Fe3PtNi (P4mm)

The starting structure is that of Fe3Ni2 (P4/mmm), with half of the Ni replaced by Pt in one ordered arrangement.

Method
PBEsol: plane-wave DFT (VASP), gave the structure
PET-OMat-S: machine-learned potential, relaxed for itself

Computing times, on virtual CPUs of a shared server
Method | k-points | One run
PBEsol (VASP) | 12×12×2 | 3 min on 8 CPUs
PET-OMat-S | n/a | under 1 s on 1 CPU
One run is the wall time to compute the 10-atom cell from scratch, at fixed geometry with those k-points, plus any analysis of its bands, orbitals and charges, which differs between methods.

The density of states is a broadened average over interpolated bands, and can be 20% or more from the value at the Fermi level itself. The spins were started parallel, and another order may lie lower.

Structure
The crystal is tetragonal (P4mm). Its primitive cell in extended XYZ format, in Å:
10
Lattice="0 2.6547 0 0 0 2.6547 17.0336 0 0" pbc="T T T"
Fe 15.384 0 0
Fe 1.424 0 0
Fe 5.167 0 0
Fe 8.426 0 0
Fe 12.175 0 0
Fe 16.9 1.327 1.327
Ni 6.799 1.327 1.327
Ni 13.827 1.327 1.327
Pt 3.279 1.327 1.327
Pt 10.303 1.327 1.327

Stability
At 0 K, PET-OMat-S finds no imaginary vibration at the zone centre.

Properties
Formation energy (eV/atom): PBEsol gives −0.041, PET-OMat-S gives −0.066
Spin moment per atom (μB): PBEsol gives 1.81
Volume per atom (Å³): PBEsol gives 12.00, PET-OMat-S gives 12.53
Bulk modulus (GPa): PET-OMat-S gives 181
Density of states at E_F (states/eV per atom): PBEsol gives 0.82

It has no band gap in PBEsol, and the states at the Fermi level are mainly Fe d. In Quantum ESPRESSO, PBEsol gives a spin moment per atom of 1.49 μB and a density of states at E_F of 1.14 states/eV per atom. The force field EAM has no result, as it relaxes the parent to another structure.